Computed properties of Tl2PbBr4 (C2/m)

This crystal was built from Rb2PbI4 (C2/m) by replacing I by Br, then replacing Rb by Tl.

Method
Structure relaxed by HSE06 in the program VASP. Also run on that structure: r2SCAN+rVV10 (VASP). Relaxed separately: r2SCAN (VASP) and the machine-learned potential PET-MAD-S 1.6.

Computing times, on virtual CPUs of a shared Intel Xeon server
Method | k-points | One run
HSE06 (VASP) | 3×3×3 | 6.5 min on 6 CPUs
r2SCAN (VASP) | 6×6×6 | 5.4 min on 2 CPUs
r2SCAN+rVV10 (VASP) | 6×6×6 | 7.9 min on 2 CPUs
PBE0 (VASP) | 3×3×3 | 1.7 min on 12 CPUs
PET-MAD-S 1.6 | n/a | under 1 s on 1 CPU
One run is the wall time to compute the 7-atom cell from scratch, at fixed geometry with those k-points, plus any analysis of its bands, orbitals and charges, which differs between methods. Semilocal runs correct the energies, forces and stresses of HSE06 (VASP) for a coarse k-mesh, and a single run's time leaves them out.

Spin-orbit coupling is left out of the properties listed below, though the crystal holds Pb and Tl. The formation energy's elemental references include the Br2 molecule. The HSE06 k-mesh is coarse, which can put its gap about 0.1 eV off.

Properties
Band gap (eV): HSE06 gives 2.98, r2SCAN gives 2.46, r2SCAN+rVV10 gives 2.58
Formation energy (eV/atom): HSE06 gives −1.010, r2SCAN gives −1.121, PET-MAD-S 1.6 gives −1.139
Volume per atom (Å³): HSE06 gives 38.15, r2SCAN gives 36.40, PET-MAD-S 1.6 gives 36.65
Bulk modulus (GPa): PET-MAD-S 1.6 gives 12
Harmonic-mean electron mass (m_e): r2SCAN gives 0.303
Harmonic-mean hole mass (m_e): r2SCAN gives 0.47

In HSE06 the gap is direct.

Stability
At 0 K, PET-MAD-S 1.6 finds no imaginary vibration in a supercell of 14 atoms.

Structure
The crystal is monoclinic (C2/m). Its primitive cell in POSCAR format:
Tl2PbBr4
1.0
0 -4.3976 0
-7.4837 2.1988 0.071
-2.7772 2.1988 -8.0886
Tl Br Pb
2 4 1
Direct
0.6356 0.5803 0.6908
0.3644 0.4197 0.3092
0.9564 0.2609 0.6519
0.0436 0.7391 0.3481
0.661 0.2456 0.0763
0.339 0.7544 0.9237
0 0 0

Pb has 6 Br at 3.00 to 3.07 Å.